Relaxed structures: ScInS3

In a sheet of ScInS3, one Sc atom in 4 was replaced by Y, Zr or La. All runs used one cell of 20 atoms, in which the atoms and the in-plane lattice relaxed.

A sheet of ScInS3, relaxed in r2SCAN:
20
Lattice="6.4958 3.8534 0 -6.4958 3.8534 0 0 0 20.4225" pbc="T T F"
S -1.604 0.963 6.53
S -1.604 4.817 6.53
S 1.318 2.89 7.43
S 1.318 6.744 7.43
In -2.78 2.89 7.501
In 3.715 2.89 7.501
Sc 0.075 0.963 8.566
Sc 0.075 4.817 8.566
S -1.395 2.89 9.651
S -1.395 6.744 9.651
S 1.395 0.963 10.771
S 1.395 4.817 10.771
Sc -0.075 2.89 11.856
Sc -0.075 6.744 11.856
In -3.715 4.817 12.922
In 2.78 4.817 12.922
S -1.318 0.963 12.992
S -1.318 4.817 12.992
S 1.604 2.89 13.892
S 1.604 6.744 13.892

A sheet of ScInS3, relaxed in PBEsol:
20
Lattice="6.4021 3.8111 0 -6.4021 3.8111 0 0 0 20.4225" pbc="T T F"
S -1.583 0.953 6.553
S -1.583 4.764 6.553
S 1.234 2.858 7.426
S 1.234 6.669 7.426
In -2.777 2.858 7.529
In 3.625 2.858 7.529
Sc 0.038 0.953 8.604
Sc 0.038 4.764 8.604
S -1.422 2.858 9.693
S -1.422 6.669 9.693
S 1.422 0.953 10.73
S 1.422 4.764 10.73
Sc -0.038 2.858 11.819
Sc -0.038 6.669 11.819
In -3.625 4.764 12.894
In 2.777 4.764 12.894
S -1.234 0.953 12.997
S -1.234 4.764 12.997
S 1.583 2.858 13.869
S 1.583 6.669 13.869

A sheet of ScInS3, relaxed in HSE12s:
20
Lattice="6.5076 3.8525 0 -6.5076 3.8525 0 0 0 20.4225" pbc="T T F"
S -1.536 0.963 6.512
S -1.536 4.816 6.512
In -2.716 2.889 7.451
S 1.404 2.889 7.455
In 3.792 2.889 7.451
S 1.404 6.742 7.455
Sc 0.134 0.963 8.554
Sc 0.134 4.816 8.554
S -1.335 2.889 9.591
S -1.335 6.742 9.591
S 1.335 0.963 10.831
S 1.335 4.816 10.831
Sc -0.134 2.889 11.869
Sc -0.134 6.742 11.869
S -1.404 0.963 12.968
In -3.792 4.816 12.972
S -1.404 4.816 12.968
In 2.716 4.816 12.972
S 1.536 2.889 13.911
S 1.536 6.742 13.911

Y substituting for Sc in a sheet of ScInS3, 1 in 4, relaxed in r2SCAN:
20
Lattice="6.5417 3.8986 0 -6.5417 3.8986 0 0 0 20.4225" pbc="T T F"
S -1.633 0.975 6.404
S -1.581 4.873 6.513
S 1.415 3.034 7.363
S 1.415 6.712 7.363
In -2.735 2.912 7.452
In 3.807 2.936 7.452
Y 0.148 0.975 8.506
Sc 0.106 4.873 8.565
S -1.405 2.989 9.643
S -1.405 6.758 9.643
S 1.351 4.873 10.823
S 1.39 0.975 10.886
Sc -0.118 2.931 11.891
Sc -0.118 6.815 11.891
S -1.393 0.975 12.955
In -3.775 4.873 13.018
S -1.368 4.873 13.017
In 2.744 4.873 12.969
S 1.577 2.932 13.935
S 1.577 6.815 13.935

Y substituting for Sc in a sheet of ScInS3, 1 in 4, relaxed in PBEsol:
20
Lattice="6.4496 3.8561 0 -6.4496 3.8561 0 0 0 20.4225" pbc="T T F"
S -1.611 0.964 6.421
S -1.552 4.82 6.535
S 1.337 3.005 7.353
S 1.337 6.635 7.353
In -2.727 2.882 7.479
In 3.723 2.902 7.479
Y 0.115 0.964 8.536
Sc 0.077 4.82 8.6
S -1.423 2.957 9.679
S -1.423 6.683 9.679
S 1.373 4.82 10.789
S 1.413 0.964 10.853
Sc -0.085 2.899 11.856
Sc -0.085 6.742 11.856
S -1.319 0.964 12.956
In -3.69 4.82 12.998
S -1.289 4.82 13.019
In 2.732 4.82 12.951
S 1.549 2.898 13.917
S 1.549 6.742 13.917

Y substituting for Sc in a sheet of ScInS3, 1 in 4, relaxed in HSE12s:
20
Lattice="6.554 3.8977 0 -6.554 3.8977 0 0 0 20.4225" pbc="T T F"
S -1.564 0.974 6.393
S -1.517 4.872 6.498
In -2.671 2.91 7.408
In 3.883 2.936 7.408
S 1.5 3.032 7.389
S 1.5 6.712 7.389
Y 0.212 0.974 8.497
Sc 0.163 4.872 8.552
S -1.344 2.991 9.586
S -1.344 6.753 9.586
S 1.321 0.974 10.942
S 1.288 4.872 10.88
Sc -0.177 2.931 11.904
Sc -0.177 6.813 11.904
S -1.477 0.974 12.929
S -1.455 4.872 12.992
In 2.684 4.872 13.011
In -3.852 4.872 13.06
S 1.514 2.932 13.948
S 1.514 6.812 13.948

Y substituting for Sc in a sheet of ScInS3, 1 in 4, relaxed in HSE06:
20
Lattice="6.5583 3.899 0 -6.5583 3.899 0 0 0 20.4225" pbc="T T F"
S -1.568 0.975 6.385
S -1.52 4.874 6.492
In -2.681 2.912 7.407
In 3.878 2.937 7.407
S 1.489 3.033 7.381
S 1.489 6.714 7.381
Y 0.204 0.975 8.499
Sc 0.156 4.874 8.555
S -1.353 2.992 9.593
S -1.353 6.756 9.593
S 1.332 0.975 10.936
S 1.298 4.874 10.873
Sc -0.17 2.932 11.901
Sc -0.17 6.816 11.901
S -1.467 0.975 12.934
S -1.444 4.874 12.999
In 2.693 4.874 13.013
In -3.847 4.874 13.062
S 1.517 2.933 13.955
S 1.517 6.815 13.955

Zr substituting for Sc in a sheet of ScInS3, 1 in 4, relaxed in r2SCAN:
20
Lattice="6.5692 3.8421 0 -6.5692 3.8421 0 0 0 20.4225" pbc="T T F"
S -1.772 4.803 6.639
S 4.814 4.803 6.685
S 1.166 2.861 7.363
S 1.166 6.744 7.363
In -2.978 2.892 7.638
In 3.591 2.871 7.638
Zr 0.008 0.961 8.606
Sc -0.03 4.803 8.574
S -1.453 2.865 9.726
S -1.453 6.741 9.726
S 1.499 0.961 10.696
S 1.465 4.803 10.678
Sc 0.024 2.886 11.838
Sc 0.024 6.719 11.838
In -3.597 4.803 12.848
In 2.95 4.803 12.79
S -1.214 0.961 12.984
S -1.192 4.803 13.01
S -4.794 2.878 13.794
S 1.775 2.885 13.794

Zr substituting for Sc in a sheet of ScInS3, 1 in 4, relaxed in PBEsol:
20
Lattice="6.466 3.797 0 -6.466 3.797 0 0 0 20.4225" pbc="T T F"
S -1.838 4.746 6.719
S 4.639 4.746 6.762
S 1.005 2.829 7.358
S 1.005 6.664 7.358
In 3.413 2.836 7.741
In -3.053 2.859 7.741
Sc -0.115 4.746 8.629
Zr -0.076 0.949 8.661
S -1.504 2.829 9.813
S -1.504 6.664 9.813
S 1.561 0.949 10.6
S 1.522 4.746 10.584
Sc 0.113 2.852 11.785
Sc 0.113 6.641 11.785
In 3.024 4.746 12.688
In -3.426 4.746 12.753
S -1.05 0.949 12.993
S -1.032 4.746 13.012
S -4.632 2.842 13.715
S 1.834 2.854 13.715

Zr substituting for Sc in a sheet of ScInS3, 1 in 4, relaxed in HSE06:
20
Lattice="6.5892 3.839 0 -6.5892 3.839 0 0 0 20.4225" pbc="T T F"
S -1.645 0.96 6.649
S -1.668 4.799 6.594
S 1.26 2.855 7.381
S 1.26 6.743 7.381
In -2.894 2.889 7.556
In 3.695 2.869 7.556
Zr 0.074 0.96 8.593
Sc 0.034 4.799 8.557
S -1.4 2.862 9.664
S -1.4 6.735 9.664
S 1.408 4.799 10.748
S 1.44 0.96 10.767
Sc -0.045 2.882 11.847
Sc -0.045 6.715 11.847
In -3.699 4.799 12.926
In 2.87 4.799 12.864
S -1.315 0.96 12.962
S -1.296 4.799 12.987
S -4.906 2.875 13.841
S 1.683 2.884 13.841

La substituting for Sc in a sheet of ScInS3, 1 in 4, relaxed in r2SCAN:
20
Lattice="6.5752 3.9578 0 -6.5752 3.9578 0 0 0 20.4225" pbc="T T F"
S -1.621 0.989 6.276
S -1.552 4.947 6.496
S 1.53 3.209 7.297
S 1.53 6.686 7.297
In -2.659 2.93 7.397
In 3.916 3.007 7.397
La 0.303 0.989 8.426
Sc 0.142 4.947 8.562
S -1.38 3.079 9.613
S -1.38 6.815 9.613
S 1.286 4.947 10.888
S 1.344 0.989 11.021
Sc -0.184 2.983 11.93
Sc -0.184 6.912 11.93
S -1.489 0.989 12.912
S -1.451 4.947 13.022
In 2.679 4.947 13.032
In -3.866 4.947 13.136
S 1.519 2.988 13.99
S 1.519 6.906 13.99

La substituting for Sc in a sheet of ScInS3, 1 in 4, relaxed in PBEsol:
20
Lattice="6.4858 3.9162 0 -6.4858 3.9162 0 0 0 20.4225" pbc="T T F"
S -1.554 0.979 6.276
S -1.482 4.895 6.5
S 1.489 3.179 7.285
S 1.489 6.612 7.285
In -2.614 2.899 7.396
In 3.872 2.975 7.396
La 0.304 0.979 8.452
Sc 0.148 4.895 8.588
S -1.368 3.046 9.622
S -1.368 6.744 9.622
S 1.284 4.895 10.88
S 1.336 0.979 11.017
Sc -0.182 2.952 11.903
Sc -0.182 6.839 11.903
S -1.457 0.979 12.901
S -1.416 4.895 13.013
In 2.631 4.895 13.044
In -3.824 4.895 13.149
S 1.449 2.956 13.995
S 1.449 6.834 13.995

La substituting for Sc in a sheet of ScInS3, 1 in 4, relaxed in HSE12s:
20
Lattice="6.587 3.9565 0 -6.587 3.9565 0 0 0 20.4225" pbc="T T F"
S -1.561 0.989 6.279
S -1.502 4.946 6.491
S 1.602 3.207 7.317
S 1.602 6.684 7.317
In -2.606 2.927 7.368
In 3.981 3.008 7.368
La 0.365 0.989 8.422
Sc 0.189 4.946 8.55
S -1.327 3.083 9.567
S -1.327 6.808 9.567
S 1.226 4.946 10.935
S 1.274 0.989 11.067
Sc -0.237 2.982 11.941
Sc -0.237 6.909 11.941
S -1.562 0.989 12.888
S -1.528 4.946 13.001
In 2.632 4.946 13.058
In -3.93 4.946 13.162
S 1.473 2.988 13.993
S 1.473 6.903 13.993

La substituting for Sc in a sheet of ScInS3, 1 in 4, relaxed in HSE06:
20
Lattice="6.5914 3.9574 0 -6.5914 3.9574 0 0 0 20.4225" pbc="T T F"
S -1.564 0.989 6.27
S -1.502 4.947 6.483
S 1.593 3.205 7.313
S 1.593 6.689 7.313
In -2.614 2.929 7.365
In 3.977 3.007 7.365
La 0.352 0.989 8.425
Sc 0.186 4.947 8.552
S -1.334 3.084 9.572
S -1.334 6.81 9.572
S 1.235 4.947 10.93
S 1.283 0.989 11.061
Sc -0.231 2.983 11.938
Sc -0.231 6.911 11.938
S -1.553 0.989 12.893
S -1.518 4.947 13.007
In 2.639 4.947 13.061
In -3.927 4.947 13.164
S 1.474 2.988 14.001
S 1.474 6.905 14.001
